MgPbSnS3 (P3m1)

The starting structure is that of PbS (Fm-3m), with 1/3 of the Pb replaced by Sn and 1/3 of the Pb replaced by Mg in one ordered arrangement.

Structure relaxed by r2SCAN in the program VASP. Also run on that structure: G0W0@HSE06 (VASP). Relaxed separately: PBEsol (VASP).

Computing times, on virtual CPUs of a shared AMD EPYC server
Method | k-points | One run
r2SCAN (VASP) | 11×11×4 | not given
r2SCAN (GPAW) | 11×11×4 | 3.8 min on 4 CPUs
PBEsol (VASP) | 11×11×4 | not given
rSCAN (GPAW) | 11×11×4 | 3.2 min on 6 CPUs
HSE06 (VASP) | 6×6×2 | not given
PBE0 (VASP) | 4×4×2 | not given
G0W0@HSE06 (VASP) | 4×4×2 | not given
evGW0@r2SCAN (VASP) | 4×4×2 | not given
One run is the wall time to compute the 6-atom cell from scratch, at fixed geometry with those k-points, plus any analysis of its bands, orbitals and charges, which differs between methods. Semilocal runs correct the energies, forces and stresses of PBE0 (VASP) for a coarse k-mesh, and a single run's time leaves them out.

The G0W0@HSE06 gap is rough, as its basis and k-mesh aren't fully converged. Spin-orbit coupling is left out of the properties listed below, though the crystal holds Pb. The formation energy's elemental references include the S8 molecule.

Band gap (eV): r2SCAN gives 0.35, G0W0@HSE06 gives 0.65, PBEsol gives 0.03
Formation energy (eV/atom): r2SCAN gives −0.852, PBEsol gives −0.775
Volume per atom (Å³): r2SCAN gives 22.98, PBEsol gives 22.38
Bulk modulus (GPa): r2SCAN gives 64, PBEsol gives 65
Harmonic-mean electron mass (m_e): r2SCAN gives 0.309

In r2SCAN the gap is indirect; the valence edge is mainly S p; the conduction edge is mainly Pb p, Sn p and S s. The self-consistent evGW0@r2SCAN in the program VASP gives a band gap of 0.57 eV. PBE0 typically makes a semiconductor's gap 0.5 eV too wide. The hybrid PBE0 in the program VASP disagrees on the band gap, giving 1.15 eV.

At 0 K, PBEsol finds no imaginary vibration at the zone centre.

Trigonal, P3m1 (No. 156), with a = 3.991 Å, c = 9.992 Å
Mg 1b (1/3, 2/3, 0.332)
S 1b (1/3, 2/3, 0.840), 1a (0, 0, 0.468), 1c (2/3, 1/3, 0.190)
Sn 1a (0, 0, 0.013)
Pb 1c (2/3, 1/3, 0.657)